Relaxed structures: Ti3VO8

A uniaxial stress strained Ti3VO8 along [001]. Positive strain is tensile. The atoms and the rest of the lattice relaxed, so that the only stress is the imposed one.

Ti3VO8 (P-4m2), -3% uniaxial strain along [001], spin-polarized, relaxed in PBE (VASP):
{"group": "P-4m2", "cell": {"a": 3.819, "c": 9.342}, "sites": [["O", "2e", 0, 0, 0.2875], ["O", "2f", 0.5, 0.5, 0.2069], ["O", "2g", 0, 0.5, 0.0322], ["O", "2g", 0, 0.5, 0.4589], ["Ti", "1d", 0, 0, 0.5], ["Ti", "2g", 0, 0.5, 0.2466], ["V", "1b", 0.5, 0.5, 0]]}

Ti3VO8 (P-4m2), -1.5% uniaxial strain along [001], spin-polarized, relaxed in PBE (VASP):
{"group": "P-4m2", "cell": {"a": 3.803, "c": 9.486}, "sites": [["O", "2e", 0, 0, 0.2895], ["O", "2f", 0.5, 0.5, 0.2047], ["O", "2g", 0, 0.5, 0.0343], ["O", "2g", 0, 0.5, 0.4569], ["Ti", "1d", 0, 0, 0.5], ["Ti", "2g", 0, 0.5, 0.2466], ["V", "1b", 0.5, 0.5, 0]]}

Ti3VO8 (P-4m2), +1.5% uniaxial strain along [001], spin-polarized, relaxed in PBE (VASP):
{"group": "P-4m2", "cell": {"a": 3.771, "c": 9.775}, "sites": [["O", "2e", 0, 0, 0.2932], ["O", "2f", 0.5, 0.5, 0.2009], ["O", "2g", 0, 0.5, 0.0383], ["O", "2g", 0, 0.5, 0.4535], ["Ti", "1d", 0, 0, 0.5], ["Ti", "2g", 0, 0.5, 0.2467], ["V", "1b", 0.5, 0.5, 0]]}

Ti3VO8 (P-4m2), +3% uniaxial strain along [001], spin-polarized, relaxed in PBE (VASP):
{"group": "P-4m2", "cell": {"a": 3.754, "c": 9.919}, "sites": [["O", "2e", 0, 0, 0.2949], ["O", "2f", 0.5, 0.5, 0.1991], ["O", "2g", 0, 0.5, 0.0406], ["O", "2g", 0, 0.5, 0.452], ["Ti", "1d", 0, 0, 0.5], ["Ti", "2g", 0, 0.5, 0.2468], ["V", "1b", 0.5, 0.5, 0]]}

Ti3VO8 (P-4m2), +3% uniaxial strain along [001], other dimensions held, spin-polarized, relaxed in PBE (VASP):
{"group": "P-4m2", "cell": {"a": 3.787, "c": 9.919}, "sites": [["O", "2e", 0, 0, 0.2948], ["O", "2f", 0.5, 0.5, 0.1993], ["O", "2g", 0, 0.5, 0.0409], ["O", "2g", 0, 0.5, 0.4522], ["Ti", "1d", 0, 0, 0.5], ["Ti", "2g", 0, 0.5, 0.2469], ["V", "1b", 0.5, 0.5, 0]]}
